Computed properties of AsVO4 (I41/amd)

This crystal was derived from BiVO4 (I41/amd) by replacing Bi by As.

We optimised the atoms and lattice with plane-wave r2SCAN in our DFT code, keeping the symmetry. We then ran the hybrid HSE06 (VASP) on the result. For comparison we relaxed it with PBEsol (our DFT code).

Computing times, on virtual CPUs of a shared AMD EPYC server
Method | k-points | One run
r2SCAN (our DFT code) | 6×6×6 | 34 s on 1 CPU
r2SCAN (VASP) | 6×6×6 | not given
PBEsol (our DFT code) | 6×6×6 | 23 s on 1 CPU
rSCAN (VASP) | 6×6×6 | not given
r2SCAN+SOC (VASP) | 6×6×6 | not given
mTASK (VASP) | 6×6×6 | not given
HSE06 (VASP) | 6×6×6 | not given
HSE06 (our DFT code) | 6×6×6 | 52 s on 4 CPUs
One run is the wall time to compute the 12-atom cell from scratch, at fixed geometry with those k-points, plus any analysis of its bands, orbitals and charges, which differs between methods. HSE06 (VASP) takes its exact exchange from every second k-point along each axis.

A machine-learned potential finds that this structure, once disturbed, distorts and gains at least 156 meV per atom.

The crystal is tetragonal (I41/amd). Its primitive cell in extended XYZ format, in Å:
12
Lattice="-3.3748 3.3748 3.1383 3.3748 -3.3748 3.1383 3.3748 3.3748 -3.1383" pbc="T T T"
O 3.375 2.052 -1.088
O 3.375 1.323 2.657
O 4.697 0 0.481
O 2.052 3.375 1.088
O 0 1.323 2.051
O 3.375 -1.323 2.657
O 2.052 0 0.481
O 1.323 0 4.226
V 0 0 3.138
V 3.375 0 1.569
As 0 3.375 1.569
As 0 0 0

V has 4 O at 1.71 Å; As has 8 O at 2.11 to 2.44 Å.

At 0 K, PBEsol finds it unstable, with imaginary vibration at the zone centre (down to 234i cm⁻¹).

Property | Method and value
Band gap (eV) | r2SCAN gives 1.67, HSE06 gives 2.49, PBEsol gives 1.54
Formation energy (eV/atom) | r2SCAN gives −1.703, PBEsol gives −1.690
Volume per atom (Å³) | r2SCAN gives 11.91, PBEsol gives 11.85
Harmonic-mean electron mass (m_e) | r2SCAN gives 0.743, PBEsol gives 0.768
Harmonic-mean hole mass (m_e) | r2SCAN gives 0.52, PBEsol gives 0.54
Highest TO phonon at Γ (cm⁻¹) | PBEsol gives 863

In r2SCAN the gap is direct; the valence edge is mainly O p and As s; the conduction edge is mainly V d.